Relaxed structures: Sr2IrNi

In Sr2IrNi, every Sr atom was replaced by Na, Ca, Ba or La. Each began in the structure of Sr2IrNi, and the atoms and the lattice relaxed within its symmetry.

Sr2IrNi (R3m), relaxed in r2SCAN+D3(BJ) (our DFT code):
{"group": "R3m", "cell": {"a": 4.158, "c": 23.907}, "sites": [["Ir", "3a", 0, 0, 0.2511], ["Ni", "3a", 0, 0, 0.5847], ["Sr", "3a", 0, 0, 0.0008], ["Sr", "3a", 0, 0, 0.8349]]}

Sr2IrNi (R3m), relaxed in rVV10 (our DFT code):
{"group": "R3m", "cell": {"a": 4.238, "c": 23.639}, "sites": [["Ir", "3a", 0, 0, 0.7489], ["Ni", "3a", 0, 0, 0.4153], ["Sr", "3a", 0, 0, 0.1664], ["Sr", "3a", 0, 0, 0.9979]]}

Sr2IrNi (R3m), relaxed in vdW-DF2 (VASP):
{"group": "R3m", "cell": {"a": 4.333, "c": 23.925}, "sites": [["Ir", "3a", 0, 0, 0.7489], ["Ni", "3a", 0, 0, 0.4153], ["Sr", "3a", 0, 0, 0.1657], ["Sr", "3a", 0, 0, 0.9985]]}

Sr2IrNi (R3m), relaxed in r2SCAN+rVV10 (our DFT code):
{"group": "R3m", "cell": {"a": 4.158, "c": 24.08}, "sites": [["Ir", "3a", 0, 0, 0.2511], ["Ni", "3a", 0, 0, 0.5847], ["Sr", "3a", 0, 0, 0.0003], ["Sr", "3a", 0, 0, 0.8355]]}

Sr2IrNi (R3m), relaxed in HSE06+D3(BJ) (our DFT code):
{"group": "R3m", "cell": {"a": 4.141, "c": 22.831}, "sites": [["Ir", "3a", 0, 0, 0.7489], ["Ni", "3a", 0, 0, 0.4153], ["Sr", "3a", 0, 0, 0.167], ["Sr", "3a", 0, 0, 0.9972]]}

Na2IrNi (R3m), spin-polarized, relaxed in rVV10 (our DFT code):
{"group": "R3m", "cell": {"a": 4.2, "c": 15.043}, "sites": [["Ir", "3a", 0, 0, 0.7491], ["Na", "3a", 0, 0, 0.1968], ["Na", "3a", 0, 0, 0.9674], ["Ni", "3a", 0, 0, 0.4151]]}

Na2IrNi (R3m), spin-polarized, relaxed in vdW-DF2 (VASP):
{"group": "R3m", "cell": {"a": 4.288, "c": 15.145}, "sites": [["Ir", "3a", 0, 0, 0.25], ["Na", "3a", 0, 0, 0.0309], ["Na", "3a", 0, 0, 0.805], ["Ni", "3a", 0, 0, 0.5856]]}

Na2IrNi (R3m), spin-polarized, relaxed in r2SCAN+rVV10 (our DFT code):
{"group": "R3m", "cell": {"a": 4.098, "c": 15.157}, "sites": [["Ir", "3a", 0, 0, 0.7488], ["Na", "3a", 0, 0, 0.1968], ["Na", "3a", 0, 0, 0.9673], ["Ni", "3a", 0, 0, 0.4155]]}

Na2IrNi (R3m), spin-polarized, relaxed in HSE06+D3(BJ) (our DFT code):
{"group": "R3m", "cell": {"a": 4.091, "c": 14.214}, "sites": [["Ir", "3a", 0, 0, 0.2538], ["Na", "3a", 0, 0, 0.0391], ["Na", "3a", 0, 0, 0.7984], ["Ni", "3a", 0, 0, 0.5803]]}

Ca2IrNi (R3m), spin-polarized, relaxed in rVV10 (our DFT code):
{"group": "R3m", "cell": {"a": 4.172, "c": 21.443}, "sites": [["Ca", "3a", 0, 0, 0.1666], ["Ca", "3a", 0, 0, 0.9976], ["Ir", "3a", 0, 0, 0.749], ["Ni", "3a", 0, 0, 0.4151]]}

Ca2IrNi (R3m), spin-polarized, relaxed in vdW-DF2 (VASP):
{"group": "R3m", "cell": {"a": 4.257, "c": 21.635}, "sites": [["Ca", "3a", 0, 0, 0.1654], ["Ca", "3a", 0, 0, 0.9988], ["Ir", "3a", 0, 0, 0.7491], ["Ni", "3a", 0, 0, 0.4151]]}

Ca2IrNi (R3m), spin-polarized, relaxed in r2SCAN+rVV10 (our DFT code):
{"group": "R3m", "cell": {"a": 4.081, "c": 22.029}, "sites": [["Ca", "3a", 0, 0, 0.1654], ["Ca", "3a", 0, 0, 0.9988], ["Ir", "3a", 0, 0, 0.749], ["Ni", "3a", 0, 0, 0.4152]]}

Ca2IrNi (R3m), spin-polarized, relaxed in HSE06+D3(BJ) (our DFT code):
{"group": "R3m", "cell": {"a": 4.084, "c": 20.421}, "sites": [["Ca", "3a", 0, 0, 0.1689], ["Ca", "3a", 0, 0, 0.9953], ["Ir", "3a", 0, 0, 0.7491], ["Ni", "3a", 0, 0, 0.4151]]}

Ba2IrNi (R3m), spin-polarized, relaxed in rVV10 (our DFT code):
{"group": "R3m", "cell": {"a": 4.336, "c": 25.086}, "sites": [["Ba", "3a", 0, 0, 0.0004], ["Ba", "3a", 0, 0, 0.8353], ["Ir", "3a", 0, 0, 0.2512], ["Ni", "3a", 0, 0, 0.5847]]}

Ba2IrNi (R3m), spin-polarized, relaxed in vdW-DF2 (VASP):
{"group": "R3m", "cell": {"a": 4.45, "c": 25.804}, "sites": [["Ba", "3a", 0, 0, 0.8367], ["Ba", "3a", 0, 0, 0.9991], ["Ir", "3a", 0, 0, 0.2512], ["Ni", "3a", 0, 0, 0.5846]]}

Ba2IrNi (R3m), spin-polarized, relaxed in r2SCAN+rVV10 (our DFT code):
{"group": "R3m", "cell": {"a": 4.25, "c": 25.345}, "sites": [["Ba", "3a", 0, 0, 0.0012], ["Ba", "3a", 0, 0, 0.163], ["Ir", "3a", 0, 0, 0.7489], ["Ni", "3a", 0, 0, 0.4153]]}

Ba2IrNi (R3m), spin-polarized, relaxed in HSE06+D3(BJ) (our DFT code):
{"group": "R3m", "cell": {"a": 4.22, "c": 23.783}, "sites": [["Ba", "3a", 0, 0, 0.1664], ["Ba", "3a", 0, 0, 0.9978], ["Ir", "3a", 0, 0, 0.7489], ["Ni", "3a", 0, 0, 0.4152]]}

La2IrNi (R3m), relaxed in rVV10 (our DFT code):
{"group": "R3m", "cell": {"a": 4.233, "c": 21.772}, "sites": [["Ir", "3a", 0, 0, 0.7488], ["La", "3a", 0, 0, 0.1701], ["La", "3a", 0, 0, 0.994], ["Ni", "3a", 0, 0, 0.4155]]}

La2IrNi (R3m), relaxed in vdW-DF2 (VASP):
{"group": "R3m", "cell": {"a": 4.331, "c": 22.205}, "sites": [["Ir", "3a", 0, 0, 0.2511], ["La", "3a", 0, 0, 0.0048], ["La", "3a", 0, 0, 0.8311], ["Ni", "3a", 0, 0, 0.5845]]}

La2IrNi (R3m), relaxed in r2SCAN+rVV10 (our DFT code):
{"group": "R3m", "cell": {"a": 4.153, "c": 22.04}, "sites": [["Ir", "3a", 0, 0, 0.7488], ["La", "3a", 0, 0, 0.1684], ["La", "3a", 0, 0, 0.9956], ["Ni", "3a", 0, 0, 0.4155]]}

La2IrNi (R3m), relaxed in HSE06+D3(BJ) (our DFT code):
{"group": "R3m", "cell": {"a": 4.119, "c": 20.818}, "sites": [["Ir", "3a", 0, 0, 0.749], ["La", "3a", 0, 0, 0.1718], ["La", "3a", 0, 0, 0.992], ["Ni", "3a", 0, 0, 0.4156]]}

Ca2IrNi (R3m), held on the lattice of Sr2IrNi, relaxed in r2SCAN+D3(BJ) (our DFT code):
{"group": "R3m", "cell": {"a": 4.159, "c": 23.908}, "sites": [["Ca", "3a", 0, 0, 0.007], ["Ca", "3a", 0, 0, 0.1572], ["Ir", "3a", 0, 0, 0.7489], ["Ni", "3a", 0, 0, 0.4153]]}

Ca2IrNi (R3m), held on the lattice of Sr2IrNi, relaxed in rVV10 (our DFT code):
{"group": "R3m", "cell": {"a": 4.238, "c": 23.638}, "sites": [["Ca", "3a", 0, 0, 0.0062], ["Ca", "3a", 0, 0, 0.158], ["Ir", "3a", 0, 0, 0.7489], ["Ni", "3a", 0, 0, 0.4153]]}

Ca2IrNi (R3m), held on the lattice of Sr2IrNi, relaxed in vdW-DF2 (VASP):
{"group": "R3m", "cell": {"a": 4.333, "c": 23.924}, "sites": [["Ca", "3a", 0, 0, 0.8436], ["Ca", "3a", 0, 0, 0.9922], ["Ir", "3a", 0, 0, 0.2511], ["Ni", "3a", 0, 0, 0.5847]]}

Ca2IrNi (R3m), held on the lattice of Sr2IrNi, relaxed in r2SCAN+rVV10 (our DFT code):
{"group": "R3m", "cell": {"a": 4.158, "c": 24.074}, "sites": [["Ca", "3a", 0, 0, 0.8433], ["Ca", "3a", 0, 0, 0.9925], ["Ir", "3a", 0, 0, 0.2512], ["Ni", "3a", 0, 0, 0.5847]]}

Ca2IrNi (R3m), held on the lattice of Sr2IrNi, relaxed in HSE06+D3(BJ) (our DFT code):
{"group": "R3m", "cell": {"a": 4.14, "c": 22.831}, "sites": [["Ca", "3a", 0, 0, 0.0039], ["Ca", "3a", 0, 0, 0.1603], ["Ir", "3a", 0, 0, 0.7489], ["Ni", "3a", 0, 0, 0.4153]]}
